Mg3Al2Cd2 (Cm)

Mg3Al2Cd2 was modelled from Mg3Al4 (C2/m; itself made from Al by substitution) by replacing 50% of the Al by Cd in an ordered pattern.

How was it computed?
We optimised the atoms and lattice with plane-wave LDA in our DFT code, keeping the symmetry. For comparison we relaxed it with the machine-learned potential PET-OMat-S.

Computing times, on virtual CPUs of a shared Intel Xeon (Granite Rapids) server
Method | k-points | One run
LDA (our DFT code) | 13×13×4 | 4.7 min on 1 CPU
r2SCAN (our DFT code) | 13×13×4 | 3.1 min on 1 CPU
PET-OMat-S | n/a | under 1 s on 1 CPU
One run is the wall time to compute the 7-atom cell from scratch, at fixed geometry with those k-points, plus any analysis of its bands, orbitals and charges, which differs between methods.

The density of states is a broadened average over interpolated bands, and can be 20% or more from the value at the Fermi level itself.

Where are the atoms?
{"space_group": "Cm (No. 8)", "abc_angstrom": [9.659, 3.069, 9.11], "angles": [90, 94.36, 90], "sites": [["Mg", "2a", 0.571, 0, 0.2892], ["Mg", "2a", 0.4271, 0, 0.7119], ["Mg", "2a", 0.0008, 0, 0.9967], ["Cd", "2a", 0.2871, 0, 0.1481], ["Al", "2a", 0.8568, 0, 0.4312], ["Cd", "2a", 0.143, 0, 0.5685], ["Al", "2a", 0.7141, 0, 0.8543]]}

What is known of its stability?
At 0 K, PET-OMat-S finds no imaginary vibration in a supercell of 28 atoms. Its LDA energy of mixing from Mg3Al4 and Mg3Cd4 in the C2/m structure is +28 meV/atom.

What does the calculation predict?
Method | Formation energy (eV/atom) | Volume per atom (Å³) | Bulk modulus (GPa) | Density of states within 0.4 eV of E_F (states/eV per atom)
LDA | 0.000 | 19.23 | n/a | 0.38
PET-OMat-S | 0.015 | 20.71 | 50 | n/a

It has no band gap in LDA. Local-orbital PBE in the program CP2K has no result, as it failed a test of convergence.